Relaxed structures: Mo2ZnO4

One point defect at a time was put into Mo2ZnO4: Zn vacancy; Mo vacancy (site 2 of 2). The perfect cell has 42 atoms. Its lattice was held, and the atoms relaxed.

Mo2ZnO4 (P-1), relaxed in r2SCAN:
{"group": "P-1", "cell": {"a": 2.747, "b": 7.638, "c": 7.722, "alpha": 83.29, "beta": 80.41, "gamma": 80.68}, "sites": [["Mo", "2i", 0.1793, 0.6472, 0.9954], ["Mo", "2i", 0.3664, 0.9619, 0.3001], ["O", "2i", 0.1457, 0.8796, 0.825], ["O", "2i", 0.1872, 0.144, 0.5081], ["O", "2i", 0.2047, 0.4307, 0.185], ["O", "2i", 0.4627, 0.2273, 0.8454], ["Zn", "2i", 0.3198, 0.3929, 0.4322]]}

Mo2ZnO4 (P-1), relaxed in PBEsol:
{"group": "P-1", "cell": {"a": 2.72, "b": 7.616, "c": 7.698, "alpha": 83.63, "beta": 80.51, "gamma": 80.84}, "sites": [["Mo", "2i", 0.1735, 0.6497, 0.9974], ["Mo", "2i", 0.3645, 0.9662, 0.3012], ["O", "2i", 0.1421, 0.8792, 0.8295], ["O", "2i", 0.187, 0.1443, 0.507], ["O", "2i", 0.2091, 0.4313, 0.1829], ["O", "2i", 0.4623, 0.226, 0.8441], ["Zn", "2i", 0.3187, 0.3926, 0.4321]]}

A neutral Zn vacancy in Mo2ZnO4 (P-1), 42-atom cell, relaxed in r2SCAN:
41
Lattice="-8.2396 -0.0822 -0.0297 3.9481 0.8849 7.5036 3.957 7.6527 -0.1367" pbc="T T T"
O -4.886 5.847 0.139
O -2.092 5.867 0.142
O 0.635 5.93 0.156
O -3.487 3.122 1.155
O -0.705 3.148 1.167
O 1.971 3.173 1.176
Zn -3.437 1.113 1.258
Zn -5.851 1.268 1.524
Zn -1.033 1.299 1.529
Mo -4.889 4.532 1.747
Mo -2.118 4.557 1.755
Mo 0.616 4.606 1.772
O -3.547 5.858 2.684
O -0.8 5.887 2.702
O 1.947 5.914 2.713
O -3.466 0.885 3.328
O -0.701 0.912 3.392
O 2.005 0.937 3.391
O -2.153 3.432 3.524
O 0.588 3.491 3.526
O 3.33 3.483 3.542
Mo -0.837 7.195 4.064
Mo 1.857 7.218 4.072
Mo 4.633 7.235 4.068
Mo -3.535 2.626 4.752
Mo -0.765 2.689 4.76
Mo 1.938 2.719 4.774
O -2.241 6.428 5.31
O 0.507 6.393 5.291
O 3.253 6.479 5.323
O -4.93 1.28 5.523
O -2.092 1.3 5.534
O 0.621 1.324 5.599
O -0.845 3.986 6.123
O 1.892 4.016 6.134
O 4.643 4.018 6.121
Mo 0.473 5.336 7.062
Mo 3.246 5.326 7.057
Mo 5.957 5.351 7.069
Zn 2.866 8.386 7.101
Zn 6.136 8.387 7.095

A neutral Zn vacancy in Mo2ZnO4 (P-1), 42-atom cell, relaxed in PBEsol:
41
Lattice="-8.1605 -0.079 -0.0228 3.9039 0.8605 7.4847 3.9164 7.6294 -0.1604" pbc="T T T"
O -4.824 5.807 0.124
O -2.052 5.824 0.129
O 0.653 5.881 0.134
O -3.462 3.131 1.145
O -0.726 3.165 1.16
O 1.962 3.195 1.174
Zn -3.443 1.139 1.298
Zn -6.185 1.188 1.447
Zn -0.735 1.22 1.432
Mo -4.837 4.541 1.757
Mo -2.119 4.563 1.77
Mo 0.6 4.607 1.767
O -3.507 5.849 2.69
O -0.79 5.879 2.692
O 1.936 5.906 2.696
O -3.433 0.886 3.34
O -0.698 0.911 3.399
O 1.988 0.936 3.408
O -2.139 3.453 3.513
O 0.58 3.5 3.499
O 3.303 3.507 3.528
Mo -0.832 7.181 4.067
Mo 1.844 7.2 4.069
Mo 4.585 7.224 4.079
Mo -3.501 2.594 4.711
Mo -0.754 2.648 4.705
Mo 1.926 2.679 4.719
O 0.509 6.335 5.262
O -2.209 6.351 5.28
O 3.221 6.398 5.287
O -4.875 1.261 5.508
O -2.074 1.279 5.52
O 0.624 1.298 5.579
O -0.835 3.941 6.084
O 1.871 3.972 6.097
O 4.597 3.974 6.086
Mo 0.48 5.276 7.008
Mo 3.223 5.271 7.009
Mo 5.919 5.291 7.019
Zn 2.759 8.403 7.122
Zn 6.022 8.366 7.099

A neutral Mo vacancy (site 2 of 2) in Mo2ZnO4 (P-1), 42-atom cell, relaxed in r2SCAN:
41
Lattice="-8.2396 -0.0822 -0.0297 3.9481 0.8849 7.5036 3.957 7.6527 -0.1367" pbc="T T T"
O -2.227 5.801 0.206
O 0.674 5.815 0.187
O -4.896 5.87 0.229
O -3.531 3.09 1.139
O 2.01 3.139 1.151
O -0.766 3.346 1.236
Zn -6.173 1.1 1.322
Zn -3.586 1.142 1.335
Zn -0.743 1.395 1.324
Mo -2.233 4.577 1.747
Mo 0.669 4.592 1.741
Mo -4.901 4.479 1.806
O -0.816 5.872 2.68
O -3.566 5.788 2.759
O 1.927 5.83 2.783
O -3.466 0.853 3.349
O -0.736 0.951 3.35
O 2.017 0.9 3.359
O -2.177 3.483 3.496
O 0.615 3.48 3.525
O 3.334 3.447 3.598
Mo -0.88 7.19 4.008
Mo 1.884 7.256 4.035
Mo 4.611 7.293 4.046
Mo -0.807 2.652 4.705
Mo -3.446 2.701 4.788
Mo 1.907 2.808 4.854
O -2.244 6.497 5.316
O 0.473 6.539 5.337
O 3.237 6.816 5.355
O -4.876 1.389 5.507
O 0.649 1.39 5.535
O -2.156 1.334 5.555
O -0.856 3.991 6.057
O 1.771 4.026 6.102
O 4.796 4.009 6.079
Mo 0.404 5.298 7.05
Mo 6.004 5.336 7.056
Zn 3.111 7.995 7.185
Zn 0.309 8.374 7.205
Zn 5.817 8.388 7.306

A neutral Mo vacancy (site 2 of 2) in Mo2ZnO4 (P-1), 42-atom cell, relaxed in PBEsol:
41
Lattice="-8.1605 -0.079 -0.0228 3.9039 0.8605 7.4847 3.9164 7.6294 -0.1604" pbc="T T T"
O -4.844 5.833 0.21
O -2.192 5.773 0.197
O 0.658 5.787 0.172
O -3.496 3.096 1.135
O 1.98 3.143 1.142
O -0.763 3.32 1.206
Zn -6.123 1.107 1.332
Zn -3.552 1.147 1.337
Zn -0.748 1.374 1.327
Mo 0.639 4.582 1.74
Mo -4.858 4.482 1.797
Mo -2.194 4.563 1.752
O -3.527 5.778 2.739
O -0.81 5.859 2.67
O 1.903 5.82 2.755
O -3.44 0.87 3.34
O -0.727 0.938 3.339
O 1.995 0.922 3.357
O -2.154 3.472 3.482
O 0.6 3.482 3.504
O 3.295 3.461 3.567
Mo -0.874 7.182 4.013
Mo 1.847 7.236 4.023
Mo 4.575 7.267 4.03
Mo -0.796 2.618 4.678
Mo -3.43 2.665 4.752
Mo 1.889 2.766 4.807
O -2.229 6.42 5.291
O 0.472 6.459 5.308
O 3.203 6.776 5.326
O -4.834 1.343 5.51
O -2.143 1.306 5.548
O 0.647 1.355 5.536
O -0.852 3.956 6.029
O 4.758 3.973 6.049
O 1.726 3.983 6.071
Mo 0.412 5.249 7.007
Mo 5.929 5.287 7.011
Zn 3.065 7.968 7.155
Zn 0.291 8.333 7.166
Zn 5.736 8.349 7.244
